Relaxed structures: Nb16MoRh15

A second Mo atom was put on Rh sites at different distances from the first, in Mo-doped NbRh. All runs used one cell of 32 atoms, in which the atoms and the lattice relaxed.

Nb16MoRh15 (I4/mmm), relaxed in PBEsol:
{"group": "I4/mmm", "cell": {"a": 8.087, "c": 15.121}, "sites": [["Mo", "2b", 0, 0, 0.5], ["Nb", "16n", 0, 0.2415, 0.1264], ["Nb", "16n", 0, 0.2599, 0.3761], ["Rh", "2a", 0, 0, 0], ["Rh", "4c", 0, 0.5, 0], ["Rh", "4d", 0, 0.5, 0.25], ["Rh", "4e", 0, 0, 0.2625], ["Rh", "8f", 0.25, 0.25, 0.25], ["Rh", "8h", 0.2454, 0.2454, 0]]}

Nb16MoRh15 (I4/mmm), relaxed in r2SCAN:
{"group": "I4/mmm", "cell": {"a": 8.17, "c": 15.126}, "sites": [["Mo", "2b", 0, 0, 0.5], ["Nb", "16n", 0, 0.239, 0.1271], ["Nb", "16n", 0, 0.2627, 0.3767], ["Rh", "2a", 0, 0, 0], ["Rh", "4c", 0, 0.5, 0], ["Rh", "4d", 0, 0.5, 0.25], ["Rh", "4e", 0, 0, 0.2678], ["Rh", "8f", 0.25, 0.25, 0.25], ["Rh", "8h", 0.245, 0.245, 0]]}

Nb8MoRh7 (Fmmm), close pair, relaxed in PBEsol:
{"group": "Fmmm", "cell": {"a": 11.589, "b": 11.597, "c": 14.833}, "sites": [["Mo", "8g", 0.13, 0, 0.5], ["Nb", "16m", 0, 0.116, 0.1298], ["Nb", "16m", 0, 0.1344, 0.3803], ["Nb", "32p", 0.2403, 0.1258, 0.1254], ["Rh", "8g", 0.1197, 0, 0], ["Rh", "16l", 0.1254, 0.25, 0.25], ["Rh", "16n", 0.1242, 0, 0.2658], ["Rh", "16o", 0.1248, 0.2432, 0]]}

Nb8MoRh7 (Fmmm), close pair, relaxed in r2SCAN:
{"group": "Fmmm", "cell": {"a": 11.737, "b": 11.739, "c": 14.786}, "sites": [["Mo", "8g", 0.1305, 0, 0.5], ["Nb", "16m", 0, 0.1148, 0.1313], ["Nb", "16m", 0, 0.1348, 0.3814], ["Nb", "32p", 0.2385, 0.1257, 0.1253], ["Rh", "8g", 0.1188, 0, 0], ["Rh", "16l", 0.1254, 0.25, 0.25], ["Rh", "16n", 0.124, 0, 0.2701], ["Rh", "16o", 0.1244, 0.243, 0]]}

Nb8MoRh7 (I4mm), middle pair, relaxed in PBEsol:
{"group": "I4mm", "cell": {"a": 8.154, "c": 14.958}, "sites": [["Mo", "2a", 0, 0, 0.1104], ["Mo", "2a", 0, 0, 0.89], ["Nb", "8d", 0, 0.239, 0.5], ["Nb", "8d", 0, 0.2484, 0.7543], ["Nb", "8d", 0, 0.2489, 0.2457], ["Nb", "8d", 0, 0.2639, 0], ["Rh", "2a", 0, 0, 0.3691], ["Rh", "2a", 0, 0, 0.6306], ["Rh", "4b", 0, 0.5, 0.1264], ["Rh", "4b", 0, 0.5, 0.3736], ["Rh", "8c", 0.2439, 0.2439, 0.375], ["Rh", "8c", 0.2439, 0.2439, 0.625]]}

Nb8MoRh7 (Cmmm), far pair, relaxed in PBEsol:
{"group": "Cmmm", "cell": {"a": 8.233, "b": 14.75, "c": 4.106}, "sites": [["Mo", "2d", 0, 0, 0.5], ["Nb", "4i", 0, 0.1161, 0], ["Nb", "4i", 0, 0.37, 0], ["Nb", "8q", 0.2273, 0.373, 0.5], ["Rh", "2c", 0, 0.5, 0.5], ["Rh", "4e", 0.25, 0.25, 0], ["Rh", "4g", 0.2358, 0.5, 0], ["Rh", "4j", 0, 0.2323, 0.5]]}

Nb8MoRh7 (Cmmm), far pair, relaxed in r2SCAN:
{"group": "Cmmm", "cell": {"a": 8.301, "b": 14.763, "c": 4.155}, "sites": [["Mo", "2d", 0, 0, 0.5], ["Nb", "4i", 0, 0.1155, 0], ["Nb", "4i", 0, 0.3696, 0], ["Nb", "8q", 0.2247, 0.3727, 0.5], ["Rh", "2c", 0, 0.5, 0.5], ["Rh", "4e", 0.25, 0.25, 0], ["Rh", "4g", 0.2363, 0.5, 0], ["Rh", "4j", 0, 0.2294, 0.5]]}
